Relaxed structures: Mg2CdZnO4

In Mg2CdZnO4, every Mg atom was replaced by Ca, Mn, Cu or Sn. Each began in the structure of Mg2CdZnO4, and the atoms and the lattice relaxed within its symmetry.

Ca2CdZnO4 (P4/mmm), unstable to distortion according to a learned potential, relaxed in PBE (VASP):
{"group": "P4/mmm", "cell": {"a": 4.725, "c": 4.704}, "sites": [["Ca", "2e", 0, 0.5, 0.5], ["Cd", "1c", 0.5, 0.5, 0], ["O", "1b", 0, 0, 0.5], ["O", "1d", 0.5, 0.5, 0.5], ["O", "2f", 0, 0.5, 0], ["Zn", "1a", 0, 0, 0]]}

Sn2CdZnO4 (P4/mmm), unstable to distortion according to a learned potential, relaxed in PBE (VASP):
{"group": "P4/mmm", "cell": {"a": 4.901, "c": 4.833}, "sites": [["Cd", "1c", 0.5, 0.5, 0], ["O", "1b", 0, 0, 0.5], ["O", "1d", 0.5, 0.5, 0.5], ["O", "2f", 0, 0.5, 0], ["Sn", "2e", 0, 0.5, 0.5], ["Zn", "1a", 0, 0, 0]]}

Mn2CdZnO4 (P4/mmm), held on the lattice of Mg2CdZnO4, spin-polarized, relaxed in PBE (VASP):
{"group": "P4/mmm", "cell": {"a": 4.456, "c": 4.455}, "sites": [["Cd", "1c", 0.5, 0.5, 0], ["Mn", "2e", 0, 0.5, 0.5], ["O", "1b", 0, 0, 0.5], ["O", "1d", 0.5, 0.5, 0.5], ["O", "2f", 0, 0.5, 0], ["Zn", "1a", 0, 0, 0]]}
